Relaxed structures: NiMn

A uniaxial stress strained NiMn along [001]. Positive strain is tensile. The atoms and the rest of the lattice relaxed, so that the only stress is the imposed one.

NiMn (Pm-3m), -2% uniaxial strain along [001], spin-polarized, relaxed in PBEsol (VASP):
{"group": "P4/mmm", "cell": {"a": 2.898, "c": 2.812}, "sites": [["Mn", "1a", 0, 0, 0], ["Ni", "1d", 0.5, 0.5, 0.5]]}

NiMn (Pm-3m), -2% uniaxial strain along [001], spin-polarized, relaxed in r2SCAN (our DFT code):
{"group": "P4/mmm", "cell": {"a": 2.943, "c": 2.864}, "sites": [["Mn", "1a", 0, 0, 0], ["Ni", "1d", 0.5, 0.5, 0.5]]}

NiMn (Pm-3m), -2% uniaxial strain along [001], spin-polarized, relaxed in HSE06 (our DFT code):
{"group": "P4/mmm", "cell": {"a": 2.98, "c": 2.901}, "sites": [["Mn", "1a", 0, 0, 0], ["Ni", "1d", 0.5, 0.5, 0.5]]}

NiMn (Pm-3m), -1% uniaxial strain along [001], spin-polarized, relaxed in PBEsol (VASP):
{"group": "P4/mmm", "cell": {"a": 2.884, "c": 2.841}, "sites": [["Mn", "1a", 0, 0, 0], ["Ni", "1d", 0.5, 0.5, 0.5]]}

NiMn (Pm-3m), -1% uniaxial strain along [001], spin-polarized, relaxed in r2SCAN (our DFT code):
{"group": "P4/mmm", "cell": {"a": 2.933, "c": 2.893}, "sites": [["Mn", "1a", 0, 0, 0], ["Ni", "1d", 0.5, 0.5, 0.5]]}

NiMn (Pm-3m), -1% uniaxial strain along [001], spin-polarized, relaxed in HSE06 (our DFT code):
{"group": "P4/mmm", "cell": {"a": 2.971, "c": 2.93}, "sites": [["Mn", "1a", 0, 0, 0], ["Ni", "1d", 0.5, 0.5, 0.5]]}

NiMn (Pm-3m), +1% uniaxial strain along [001], spin-polarized, relaxed in PBEsol (VASP):
{"group": "P4/mmm", "cell": {"a": 2.856, "c": 2.898}, "sites": [["Mn", "1a", 0, 0, 0], ["Ni", "1d", 0.5, 0.5, 0.5]]}

NiMn (Pm-3m), +1% uniaxial strain along [001], spin-polarized, relaxed in r2SCAN (our DFT code):
{"group": "P4/mmm", "cell": {"a": 2.909, "c": 2.952}, "sites": [["Mn", "1a", 0, 0, 0], ["Ni", "1d", 0.5, 0.5, 0.5]]}

NiMn (Pm-3m), +1% uniaxial strain along [001], spin-polarized, relaxed in HSE06 (our DFT code):
{"group": "P4/mmm", "cell": {"a": 2.949, "c": 2.989}, "sites": [["Mn", "1a", 0, 0, 0], ["Ni", "1d", 0.5, 0.5, 0.5]]}

NiMn (Pm-3m), +2% uniaxial strain along [001], spin-polarized, relaxed in PBEsol (VASP):
{"group": "P4/mmm", "cell": {"a": 2.843, "c": 2.927}, "sites": [["Mn", "1a", 0, 0, 0], ["Ni", "1d", 0.5, 0.5, 0.5]]}

NiMn (Pm-3m), +2% uniaxial strain along [001], spin-polarized, relaxed in r2SCAN (our DFT code):
{"group": "P4/mmm", "cell": {"a": 2.894, "c": 2.981}, "sites": [["Mn", "1a", 0, 0, 0], ["Ni", "1d", 0.5, 0.5, 0.5]]}

NiMn (Pm-3m), +2% uniaxial strain along [001], spin-polarized, relaxed in HSE06 (our DFT code):
{"group": "P4/mmm", "cell": {"a": 2.94, "c": 3.019}, "sites": [["Mn", "1a", 0, 0, 0], ["Ni", "1d", 0.5, 0.5, 0.5]]}

NiMn (Pm-3m), +2% uniaxial strain along [001], other dimensions held, spin-polarized, relaxed in PBEsol (VASP):
{"group": "P4/mmm", "cell": {"a": 2.869, "c": 2.927}, "sites": [["Mn", "1a", 0, 0, 0], ["Ni", "1d", 0.5, 0.5, 0.5]]}

NiMn (Pm-3m), +2% uniaxial strain along [001], other dimensions held, spin-polarized, relaxed in r2SCAN (our DFT code):
{"group": "P4/mmm", "cell": {"a": 2.922, "c": 2.981}, "sites": [["Mn", "1a", 0, 0, 0], ["Ni", "1d", 0.5, 0.5, 0.5]]}

NiMn (Pm-3m), +2% uniaxial strain along [001], other dimensions held, spin-polarized, relaxed in HSE06 (our DFT code):
{"group": "P4/mmm", "cell": {"a": 2.96, "c": 3.019}, "sites": [["Mn", "1a", 0, 0, 0], ["Ni", "1d", 0.5, 0.5, 0.5]]}
